Relaxed structures: TaC

One point defect at a time was put into TaC: C vacancy; Ta vacancy; C interstitial. The perfect cell has 32 atoms. Its lattice was held, and the atoms relaxed.

A neutral C interstitial in TaC (Fm-3m), 32-atom cell, relaxed in PBEsol (VASP):
{"group": "Fmm2", "cell": {"a": 12.568, "b": 12.568, "c": 8.887}, "sites": [["C", "4a", 0, 0, 0.0524], ["C", "8c", 0, 0.1255, 0.3743], ["C", "8c", 0, 0.1337, 0.8658], ["C", "8d", 0.1089, 0, 0.1229], ["C", "8d", 0.1276, 0, 0.6223], ["C", "16e", 0.1289, 0.2434, 0.6248], ["C", "16e", 0.2497, 0.1237, 0.8731], ["Ta", "8c", 0, 0.1191, 0.6173], ["Ta", "8c", 0, 0.1504, 0.1369], ["Ta", "8d", 0.1205, 0, 0.8681], ["Ta", "8d", 0.1288, 0, 0.3739], ["Ta", "16e", 0.127, 0.2473, 0.8747], ["Ta", "16e", 0.2499, 0.1236, 0.6235]]}
